Relaxed structures: BaSrRu2O6

In BaSrRu2O6, every Sr atom was replaced by Ca or Pb. Each began in the structure of BaSrRu2O6, and the atoms and the lattice relaxed within its symmetry.

BaCaRu2O6 (P4/mmm), held on the lattice of BaSrRu2O6, spin-polarized, relaxed in PBE (VASP):
{"group": "P4/mmm", "cell": {"a": 4.01, "c": 8.012}, "sites": [["Ba", "1c", 0.5, 0.5, 0], ["Ca", "1d", 0.5, 0.5, 0.5], ["O", "1a", 0, 0, 0], ["O", "1b", 0, 0, 0.5], ["O", "4i", 0, 0.5, 0.2671], ["Ru", "2g", 0, 0, 0.2558]]}
